Relaxed structures: NbB2

In NbB2, every Nb atom was replaced by Ti or Ta. Each began in the structure of NbB2, and the atoms and the lattice relaxed within its symmetry.

NbB2 (P6/mmm), relaxed in PBE (Quantum ESPRESSO):
{"group": "P6/mmm", "cell": {"a": 3.106, "c": 3.327}, "sites": [["B", "2d", "1/3", "2/3", 0.5], ["Nb", "1a", 0, 0, 0]]}

NbB2 (P6/mmm), relaxed in r2SCAN (VASP):
{"group": "P6/mmm", "cell": {"a": 3.113, "c": 3.342}, "sites": [["B", "2d", "1/3", "2/3", 0.5], ["Nb", "1a", 0, 0, 0]]}

TiB2 (P6/mmm), relaxed in PBE (Quantum ESPRESSO):
{"group": "P6/mmm", "cell": {"a": 3.031, "c": 3.224}, "sites": [["B", "2d", "1/3", "2/3", 0.5], ["Ti", "1a", 0, 0, 0]]}
